Relaxed structures: Na3SbO3

One point defect at a time was put into Na3SbO3: O vacancy; Na vacancy; Sb vacancy. The perfect cell has 28 atoms. Its lattice was held, and the atoms relaxed.

A neutral O vacancy in Na3SbO3 (I-43m), 28-atom cell, relaxed in PBEsol (VASP):
27
Lattice="-4.7427 4.7427 4.7427 4.7427 -4.7427 4.7427 4.7427 4.7427 -4.7427" pbc="T T T"
O 5.963 3.506 -1.439
O 3.509 5.974 -1.359
O 3.336 1.236 -1.202
Na 1.202 5.7 -1.076
Na 3.586 3.59 -0.992
O 3.336 -1.202 1.236
Na 3.533 1.16 1.16
Na 1.138 3.692 1.171
Na -1.152 5.732 1.158
O 1.236 6.146 1.228
Sb -1.349 1.377 1.377
O 3.562 3.505 1.429
Sb 3.424 3.399 3.399
Sb -3.382 6.072 3.381
O 5.963 -1.439 3.506
O 3.562 1.429 3.505
O 1.455 3.547 3.547
Na 0.974 5.894 3.502
Na 3.586 -0.992 3.59
Na -1.002 3.586 3.586
Na 1.138 1.171 3.692
Na 1.202 -1.076 5.7
Na -1.152 1.158 5.732
Na 0.974 3.502 5.894
O 3.509 -1.359 5.974
O 1.236 1.228 6.146
Sb -3.382 3.381 6.072

A neutral Na vacancy in Na3SbO3 (I-43m), 28-atom cell, spin-polarized, relaxed in PBEsol (VASP):
27
Lattice="-4.7427 4.7427 4.7427 4.7427 -4.7427 4.7427 4.7427 4.7427 -4.7427" pbc="T T T"
Sb 3.333 5.907 -3.333
O 3.497 5.915 -1.377
O 1.208 3.276 -1.208
O 3.319 1.182 -1.125
Na 1.098 5.774 -1.098
Na 3.585 3.561 -0.957
O -1.145 3.068 1.145
Na 1.058 3.86 1.149
O 3.37 -1.159 1.245
Na 3.779 1.179 1.153
O 6.12 1.172 1.246
O 1.327 6.237 1.211
Sb 1.425 -1.315 1.39
O 3.498 3.584 1.372
O 1.233 -1.185 3.343
Sb 3.353 3.427 3.318
Sb -3.336 6.075 3.336
O 3.531 1.494 3.416
Na -0.973 3.579 3.488
O 1.4 3.558 3.51
Na 0.909 5.92 3.521
Na 3.594 -0.883 3.685
Na 1.222 1.177 3.833
Na 1.255 -1.164 5.716
Na -1.153 1.179 5.707
Na 0.957 3.561 5.901
O 1.125 1.182 6.167

A neutral Sb vacancy in Na3SbO3 (I-43m), 28-atom cell, spin-polarized, relaxed in PBEsol (VASP):
{"group": "R3m", "cell": {"a": 13.414, "c": 8.215}, "sites": [["Na", "9b", 0.0865, 0.1731, 0.4455], ["Na", "9b", 0.1691, 0.3383, 0.0969], ["Na", "18c", 0.0825, 0.4029, 0.4011], ["O", "9b", 0.1685, 0.0843, 0.5822], ["O", "9b", 0.1741, 0.3481, 0.6058], ["O", "18c", 0.0998, 0.4215, 0.8994], ["Sb", "9b", 0.1932, 0.0966, 0.0977]]}
